Monoclinic La2Si2O7 from first principles

La2Si2O7 was built from La2Ti2O7 (P21) by replacing Ti by Si.

r2SCAN: meta-GGA DFT (our DFT code), gave the structure
HSE06: hybrid DFT (our DFT code), at the r2SCAN geometry

Computing times, on virtual CPUs of a shared AMD EPYC server
Method | k-points | One run
r2SCAN (our DFT code) | 3×4×2 | 2.9 min on 2 CPUs
SCAN+rVV10 (VASP) | 3×4×2 | not given
r2SCAN+D3(BJ) (our DFT code) | 3×4×2 | 1.8 min on 2 CPUs
DD-RSH-CAM+SOC (our DFT code) | 2×2×1 | 7.2 min on 6 CPUs
HSE06 (our DFT code) | 2×3×2 | 4.9 min on 2 CPUs
One run is the wall time to compute the 44-atom cell from scratch, at fixed geometry with those k-points, plus any analysis of its bands, orbitals and charges, which differs between methods. One run of DD-RSH-CAM+SOC (our DFT code) leaves out the run for its permittivity. Semilocal runs correct the energies, forces and stresses of HSE06 (our DFT code) for a coarse k-mesh, and a single run's time leaves them out.

The HSE06 k-mesh is coarse, which can put its gap about 0.05 eV off.

data_La2Si2O7
_symmetry_space_group_name_H-M 'P21'
_symmetry_Int_Tables_number 4
_cell_length_a 7.243
_cell_length_b 5.657
_cell_length_c 12.493
_cell_angle_alpha 90
_cell_angle_beta 98.33
_cell_angle_gamma 90
loop_
_atom_site_label
_atom_site_fract_x
_atom_site_fract_y
_atom_site_fract_z
O1 0.11 0.839 0.4253
O2 0.173 0.2017 0.6917
O3 0.0417 0.546 0.1942
O4 0.3971 0.3372 0.5735
O5 0.2775 0.3303 0.1107
O6 0.0655 0.0574 0.2212
O7 0.0974 0.3916 0.4011
O8 0.4962 0.1196 0.0134
O9 0.6027 0.3886 0.3991
O10 0.3262 0.6856 0.305
O11 0.0106 0.1187 0.0134
O12 0.5553 0.5465 0.194
O13 0.778 0.2925 0.1116
O14 0.545 0.0567 0.2209
Si1 0.4166 0.131 0.6705
Si2 0.035 0.2729 0.1316
Si3 0.5308 0.2732 0.1318
Si4 0.0815 0.6317 0.3289
La1 0.8491 0.1005 0.3992
La2 0.3484 0.1055 0.391
La3 0.2239 0.2976 0.895
La4 0.2764 0.785 0.1051

At 0 K, r2SCAN finds no imaginary vibration at the zone centre.

Property | r2SCAN | HSE06
Band gap (eV) | 4.03 | 5.14
Formation energy (eV/atom) | −3.292 | n/a
Volume per atom (Å³) | 11.51 | n/a
Mean static permittivity | 46.9 | n/a

In r2SCAN the gap is nearly direct; the valence edge is mainly O p. PBEsol in our DFT code disagrees on the mean static permittivity, giving 30.6. The hybrid DD-RSH-CAM+SOC in our DFT code disagrees on the band gap, giving 6.62 eV.

A sample of this composition has been made, with a cell that fits P-1 (Müller-Bunz et al., 2000).